Relaxed structures: Ca2CuO3

The amount of Zr in Ca2CuO3 was varied, by putting it in place of one Cu atom in cells of 54 and 30 atoms. In each cell the atoms and the lattice relaxed.

Zr substituting for Cu in Ca2CuO3 (Immm), 11.1% Zr, relaxed in r2SCAN:
{"group": "Immm", "cell": {"a": 9.732, "b": 11.47, "c": 12.253}, "sites": [["Ca", "4i", 0, 0, 0.3543], ["Ca", "8l", 0, 0.3385, 0.3542], ["Ca", "8m", 0.1675, 0.5, 0.1498], ["Ca", "16o", 0.1713, 0.1757, 0.1536], ["Cu", "4e", 0.1847, 0.5, 0.5], ["Cu", "4g", 0, 0.3375, 0], ["Cu", "8n", 0.1667, 0.1666, 0.5], ["O", "2d", 0, 0.5, 0], ["O", "4f", 0.1668, 0, 0.5], ["O", "4g", 0, 0.1724, 0], ["O", "4i", 0, 0, 0.1656], ["O", "8l", 0, 0.3356, 0.1626], ["O", "8m", 0.1683, 0.5, 0.3385], ["O", "8n", 0.1712, 0.3328, 0.5], ["O", "16o", 0.1667, 0.1675, 0.3395], ["Zr", "2a", 0, 0, 0]]}

Zr substituting for Cu in Ca2CuO3 (Immm), 11.1% Zr, relaxed in PBEsol:
{"group": "Immm", "cell": {"a": 9.682, "b": 11.444, "c": 12.153}, "sites": [["Ca", "4i", 0, 0, 0.3547], ["Ca", "8l", 0, 0.3387, 0.3546], ["Ca", "8m", 0.1674, 0.5, 0.1498], ["Ca", "16o", 0.1711, 0.176, 0.1536], ["Cu", "4e", 0.1854, 0.5, 0.5], ["Cu", "4g", 0, 0.3373, 0], ["Cu", "8n", 0.1668, 0.1666, 0.5], ["O", "2d", 0, 0.5, 0], ["O", "4f", 0.1671, 0, 0.5], ["O", "4g", 0, 0.1723, 0], ["O", "4i", 0, 0, 0.1663], ["O", "8l", 0, 0.3357, 0.1632], ["O", "8m", 0.1686, 0.5, 0.3386], ["O", "8n", 0.1712, 0.3328, 0.5], ["O", "16o", 0.1667, 0.1676, 0.3393], ["Zr", "2a", 0, 0, 0]]}

Zr substituting for Cu in Ca2CuO3 (Immm), 20% Zr, relaxed in r2SCAN:
{"group": "C2/m", "cell": {"a": 10.477, "b": 12.43, "c": 7.539, "beta": 127.99}, "sites": [["Ca", "4g", 0, 0.3527, 0], ["Ca", "8j", 0.1132, 0.1503, 0.4258], ["Ca", "8j", 0.1865, 0.3453, 0.7908], ["Cu", "4i", 0.0939, 0.5, 0.396], ["Cu", "4i", 0.1904, 0, 0.8106], ["O", "2c", 0, 0, 0.5], ["O", "4g", 0, 0.1641, 0], ["O", "4i", 0.1017, 0.5, 0.8963], ["O", "4i", 0.2077, 0, 0.3094], ["O", "8j", 0.0995, 0.3344, 0.4], ["O", "8j", 0.2011, 0.1615, 0.8019], ["Zr", "2a", 0, 0, 0]]}

Zr substituting for Cu in Ca2CuO3 (Immm), 20% Zr, relaxed in PBEsol:
{"group": "C2/m", "cell": {"a": 10.431, "b": 12.312, "c": 7.507, "beta": 127.85}, "sites": [["Ca", "4g", 0, 0.3534, 0], ["Ca", "8j", 0.1135, 0.1498, 0.4262], ["Ca", "8j", 0.1862, 0.3454, 0.7906], ["Cu", "4i", 0.0942, 0.5, 0.3972], ["Cu", "4i", 0.1904, 0, 0.8111], ["O", "2c", 0, 0, 0.5], ["O", "4g", 0, 0.165, 0], ["O", "4i", 0.1007, 0.5, 0.8957], ["O", "4i", 0.2081, 0, 0.3086], ["O", "8j", 0.0995, 0.3342, 0.4004], ["O", "8j", 0.2011, 0.1612, 0.8023], ["Zr", "2a", 0, 0, 0]]}

Zr substituting for Cu in Ca2CuO3 (Immm), 20% Zr, relaxed in HSE06:
{"group": "C2/m", "cell": {"a": 10.406, "b": 12.736, "c": 7.491, "beta": 127.89}, "sites": [["Ca", "4g", 0, 0.3521, 0], ["Ca", "8j", 0.1209, 0.1485, 0.4327], ["Ca", "8j", 0.1775, 0.3413, 0.7789], ["Cu", "4i", 0.0921, 0.5, 0.4009], ["Cu", "4i", 0.1951, 0, 0.8107], ["O", "2c", 0, 0, 0.5], ["O", "4g", 0, 0.1583, 0], ["O", "4i", 0.0996, 0.5, 0.8917], ["O", "4i", 0.2057, 0, 0.3098], ["O", "8j", 0.0986, 0.3211, 0.4002], ["O", "8j", 0.2008, 0.1541, 0.8085], ["Zr", "2a", 0, 0, 0]]}
